Relaxed structures: Ru7CoAl8

One point defect at a time was put into Ru7CoAl8: Al vacancy (next to 8 Ru); Co-on-Al antisite (next to 8 Ru); Co-on-Ru antisite (site 1 of 4). The perfect cell has 32 atoms. Its lattice was held, and the atoms relaxed.

Ru7CoAl8 (Cmmm), relaxed in r2SCAN:
{"group": "Cmmm", "cell": {"a": 5.935, "b": 8.388, "c": 8.391}, "sites": [["Al", "4e", 0.25, 0.25, 0], ["Al", "4f", 0.25, 0.25, 0.5], ["Al", "8o", 0.2481, 0, 0.2473], ["Co", "2a", 0, 0, 0], ["Ru", "2b", 0, 0.5, 0], ["Ru", "2c", 0, 0.5, 0.5], ["Ru", "2d", 0, 0, 0.5], ["Ru", "8n", 0, 0.2489, 0.2477]]}

Ru7CoAl8 (Cmmm), relaxed in r2SCAN+rVV10:
{"group": "Cmmm", "cell": {"a": 5.922, "b": 8.372, "c": 8.374}, "sites": [["Al", "4e", 0.25, 0.25, 0], ["Al", "4f", 0.25, 0.25, 0.5], ["Al", "8o", 0.248, 0, 0.2473], ["Co", "2a", 0, 0, 0], ["Ru", "2b", 0, 0.5, 0], ["Ru", "2c", 0, 0.5, 0.5], ["Ru", "2d", 0, 0, 0.5], ["Ru", "8n", 0, 0.2489, 0.2478]]}

A neutral Al vacancy (next to 8 Ru) in Ru7CoAl8 (Cmmm), 32-atom cell, relaxed in r2SCAN:
{"group": "C2/m", "cell": {"a": 10.275, "b": 16.782, "c": 5.935, "beta": 125.28}, "sites": [["Al", "2a", 0, 0, 0], ["Al", "2b", 0, 0.5, 0], ["Al", "2d", 0, 0.5, 0.5], ["Al", "4g", 0, 0.2477, 0], ["Al", "4h", 0, 0.2505, 0.5], ["Al", "8j", 0.2479, 0.3716, 0.2455], ["Al", "8j", 0.2496, 0.1254, 0.2479], ["Co", "4e", 0.25, 0.25, 0], ["Ru", "4f", 0.25, 0.25, 0.5], ["Ru", "4i", 0.2427, 0, 0.5053], ["Ru", "4i", 0.2428, 0, 0.9806], ["Ru", "8j", 0.0006, 0.1237, 0.7447], ["Ru", "8j", 0.0011, 0.3744, 0.7498]]}

A neutral Al vacancy (next to 8 Ru) in Ru7CoAl8 (Cmmm), 32-atom cell, relaxed in PBEsol:
{"group": "C2/m", "cell": {"a": 10.257, "b": 16.751, "c": 5.92, "beta": 125.25}, "sites": [["Al", "2a", 0, 0, 0], ["Al", "2b", 0, 0.5, 0], ["Al", "2d", 0, 0.5, 0.5], ["Al", "4g", 0, 0.2471, 0], ["Al", "4h", 0, 0.2501, 0.5], ["Al", "8j", 0.2478, 0.3721, 0.2449], ["Al", "8j", 0.2494, 0.1256, 0.2469], ["Co", "4e", 0.25, 0.25, 0], ["Ru", "4f", 0.25, 0.25, 0.5], ["Ru", "4i", 0.2433, 0, 0.9831], ["Ru", "4i", 0.2433, 0, 0.5038], ["Ru", "8j", 0.0002, 0.1227, 0.2572], ["Ru", "8j", 0.0005, 0.3743, 0.7495]]}

A neutral Al vacancy (next to 8 Ru) in Ru7CoAl8 (Cmmm), 32-atom cell, relaxed in r2SCAN+rVV10:
{"group": "C2/m", "cell": {"a": 10.255, "b": 16.747, "c": 5.922, "beta": 125.28}, "sites": [["Al", "2a", 0, 0, 0], ["Al", "2b", 0, 0.5, 0], ["Al", "2c", 0, 0, 0.5], ["Al", "4g", 0, 0.2525, 0], ["Al", "4h", 0, 0.2496, 0.5], ["Al", "8j", 0.2477, 0.1284, 0.2452], ["Al", "8j", 0.2495, 0.3746, 0.2476], ["Co", "4e", 0.25, 0.25, 0], ["Ru", "4f", 0.25, 0.25, 0.5], ["Ru", "4i", 0.2426, 0.5, 0.9804], ["Ru", "4i", 0.2426, 0.5, 0.5051], ["Ru", "8j", 0.0005, 0.3766, 0.7443], ["Ru", "8j", 0.0011, 0.1256, 0.7498]]}

A neutral Co-on-Al antisite (next to 8 Ru) in Ru7CoAl8 (Cmmm), 32-atom cell, spin-polarized, relaxed in r2SCAN:
{"group": "C2/m", "cell": {"a": 10.275, "b": 16.782, "c": 5.935, "beta": 125.28}, "sites": [["Al", "2a", 0, 0, 0], ["Al", "2b", 0, 0.5, 0], ["Al", "2d", 0, 0.5, 0.5], ["Al", "4g", 0, 0.2507, 0], ["Al", "4h", 0, 0.2503, 0.5], ["Al", "8j", 0.2488, 0.3733, 0.2467], ["Al", "8j", 0.2493, 0.1264, 0.2475], ["Co", "2c", 0, 0, 0.5], ["Co", "4e", 0.25, 0.25, 0], ["Ru", "4f", 0.25, 0.25, 0.5], ["Ru", "4i", 0.2474, 0, 0.4996], ["Ru", "4i", 0.2474, 0, 0.9958], ["Ru", "8j", 0.001, 0.1253, 0.7488], ["Ru", "8j", 0.0011, 0.3746, 0.7497]]}

A neutral Co-on-Al antisite (next to 8 Ru) in Ru7CoAl8 (Cmmm), 32-atom cell, spin-polarized, relaxed in PBEsol:
{"group": "C2/m", "cell": {"a": 10.257, "b": 16.751, "c": 5.92, "beta": 125.25}, "sites": [["Al", "2a", 0, 0, 0], ["Al", "2b", 0, 0.5, 0], ["Al", "2d", 0, 0.5, 0.5], ["Al", "4g", 0, 0.2507, 0], ["Al", "4h", 0, 0.2501, 0.5], ["Al", "8j", 0.2491, 0.1264, 0.2468], ["Al", "8j", 0.2497, 0.3737, 0.2471], ["Co", "2c", 0, 0, 0.5], ["Co", "4e", 0.25, 0.25, 0], ["Ru", "4f", 0.25, 0.25, 0.5], ["Ru", "4i", 0.2464, 0, 0.4992], ["Ru", "4i", 0.2466, 0, 0.9946], ["Ru", "8j", 0.0004, 0.1247, 0.7479], ["Ru", "8j", 0.0006, 0.3749, 0.7493]]}

A neutral Co-on-Al antisite (next to 8 Ru) in Ru7CoAl8 (Cmmm), 32-atom cell, spin-polarized, relaxed in r2SCAN+rVV10:
{"group": "C2/m", "cell": {"a": 10.255, "b": 16.747, "c": 5.922, "beta": 125.28}, "sites": [["Al", "2a", 0, 0, 0], ["Al", "2b", 0, 0.5, 0], ["Al", "2c", 0, 0, 0.5], ["Al", "4g", 0, 0.2494, 0], ["Al", "4h", 0, 0.2498, 0.5], ["Al", "8j", 0.2488, 0.1267, 0.2466], ["Al", "8j", 0.2493, 0.3736, 0.2474], ["Co", "2d", 0, 0.5, 0.5], ["Co", "4e", 0.25, 0.25, 0], ["Ru", "4f", 0.25, 0.25, 0.5], ["Ru", "4i", 0.2473, 0.5, 0.4996], ["Ru", "4i", 0.2473, 0.5, 0.9957], ["Ru", "8j", 0.001, 0.3748, 0.7488], ["Ru", "8j", 0.001, 0.1254, 0.7497]]}

A neutral Co-on-Ru antisite (site 1 of 4) in Ru7CoAl8 (Cmmm), 32-atom cell, relaxed in r2SCAN:
{"group": "Immm", "cell": {"a": 5.935, "b": 8.388, "c": 16.782}, "sites": [["Al", "8k", 0.25, 0.25, 0.25], ["Al", "8m", 0.2479, 0, 0.1267], ["Al", "8m", 0.25, 0, 0.3752], ["Al", "8n", 0.2477, 0.2528, 0], ["Co", "2d", 0, 0.5, 0], ["Co", "4i", 0, 0, 0.2505], ["Ru", "2a", 0, 0, 0], ["Ru", "2b", 0, 0.5, 0.5], ["Ru", "2c", 0, 0, 0.5], ["Ru", "4j", 0, 0.5, 0.2494], ["Ru", "8l", 0, 0.2486, 0.3743], ["Ru", "8l", 0, 0.2505, 0.1253]]}

A neutral Co-on-Ru antisite (site 1 of 4) in Ru7CoAl8 (Cmmm), 32-atom cell, relaxed in PBEsol:
{"group": "Immm", "cell": {"a": 5.92, "b": 8.376, "c": 16.751}, "sites": [["Al", "8k", 0.25, 0.25, 0.25], ["Al", "8m", 0.2477, 0, 0.1266], ["Al", "8m", 0.2498, 0, 0.3752], ["Al", "8n", 0.2475, 0.2528, 0], ["Co", "2d", 0, 0.5, 0], ["Co", "4i", 0, 0, 0.2505], ["Ru", "2a", 0, 0, 0], ["Ru", "2b", 0, 0.5, 0.5], ["Ru", "2c", 0, 0, 0.5], ["Ru", "4j", 0, 0.5, 0.2494], ["Ru", "8l", 0, 0.249, 0.3745], ["Ru", "8l", 0, 0.2506, 0.1253]]}

A neutral Co-on-Ru antisite (site 1 of 4) in Ru7CoAl8 (Cmmm), 32-atom cell, relaxed in r2SCAN+rVV10:
{"group": "Immm", "cell": {"a": 5.922, "b": 8.372, "c": 16.747}, "sites": [["Al", "8k", 0.25, 0.25, 0.25], ["Al", "8m", 0.2478, 0, 0.1267], ["Al", "8m", 0.25, 0.5, 0.1248], ["Al", "8n", 0.2476, 0.2529, 0], ["Co", "2d", 0, 0.5, 0], ["Co", "4i", 0, 0, 0.2505], ["Ru", "2a", 0, 0, 0], ["Ru", "2b", 0, 0.5, 0.5], ["Ru", "2c", 0, 0, 0.5], ["Ru", "4j", 0, 0.5, 0.2494], ["Ru", "8l", 0, 0.2486, 0.3743], ["Ru", "8l", 0, 0.2504, 0.1253]]}
